Relaxed structures: Sb2SSeI2

Superlattices of Sb2SSeI2 and Sb2STeI2 were built with (001) interfaces. Each has n planes of Se and then n of Te, and n was varied. Indices refer to the conventional cell of the ordered crystal (Pmn21). Each stands free: its atoms and lattice relaxed, so the two kinds of layer share one in-plane lattice. The two pure crystals are given unstrained, in the same structure.

Sb4S2TeSeI4 (Pm), 2 + 2 superlattice, relaxed in PBE+D3(BJ) (VASP):
{"group": "Pm", "cell": {"a": 8.649, "b": 4.11, "c": 20.77, "beta": 90.04}, "sites": [["I", "1a", 0.2133, 0, 0.4083], ["I", "1a", 0.2216, 0, 0.9197], ["I", "1a", 0.7413, 0, 0.3332], ["I", "1a", 0.7591, 0, 0.8407], ["I", "1b", 0.2484, 0.5, 0.5883], ["I", "1b", 0.2522, 0.5, 0.0858], ["I", "1b", 0.7661, 0.5, 0.1644], ["I", "1b", 0.7968, 0.5, 0.6639], ["S", "1a", 0.9034, 0, 0.0261], ["S", "1a", 0.9045, 0, 0.5178], ["S", "1b", 0.0879, 0.5, 0.2679], ["S", "1b", 0.1045, 0.5, 0.7758], ["Sb", "1a", 0.1192, 0, 0.184], ["Sb", "1a", 0.1281, 0, 0.6918], ["Sb", "1a", 0.6293, 0, 0.0643], ["Sb", "1a", 0.6391, 0, 0.567], ["Sb", "1b", 0.3588, 0.5, 0.3096], ["Sb", "1b", 0.3734, 0.5, 0.8221], ["Sb", "1b", 0.8725, 0.5, 0.4339], ["Sb", "1b", 0.8804, 0.5, 0.942], ["Se", "1a", 0.413, 0, 0.2218], ["Se", "1b", 0.583, 0.5, 0.9753], ["Te", "1a", 0.4479, 0, 0.7251], ["Te", "1b", 0.556, 0.5, 0.4715]]}
